TiSn2Se6 (P-3m1)

The starting structure is that of SnSe2 (P-3m1), with 1/3 of the Sn replaced by Ti in one ordered arrangement.

Structure relaxed by PBE+D3(BJ) in the program GPAW. Also run on that structure: r2SCAN+rVV10 (VASP). Relaxed separately: PBE+rVV10L (VASP).

Computing times, on virtual CPUs of a shared server
Method | k-points | One run
PBE+D3(BJ) (GPAW) | 8×8×2 | 2 min on 2 CPUs
PBE+rVV10L (VASP) | 8×8×2 | not given
r2SCAN+rVV10 (VASP) | 8×8×2 | not given
One run is the wall time to compute the 9-atom cell from scratch, at fixed geometry with those k-points, plus any analysis of its bands, orbitals and charges, which differs between methods.

The crystal is trigonal (P-3m1). Its primitive cell in extended XYZ format, in Å:
9
Lattice="3.7364 0 0 -1.8682 3.2358 0 0 0 17.7932" pbc="T T T"
Ti 0 0 0
Se 1.868 1.079 4.215
Se 0 2.157 1.448
Se 1.868 1.079 10.33
Se 0 2.157 7.463
Se 1.868 1.079 16.345
Se 0 2.157 13.578
Sn 0 0 5.838
Sn 0 0 11.955

Ti has 6 Se at 2.60 Å; Sn has 6 Se at 2.70 Å.

Property | PBE+D3(BJ) | r2SCAN+rVV10 | PBE+rVV10L
Band gap (eV) | 0.00 | 0.13 | n/a
Formation energy (eV/atom) | −0.588 | n/a | −0.585
Volume per atom (Å³) | 23.90 | n/a | 25.27

It has no band gap in PBE+D3(BJ).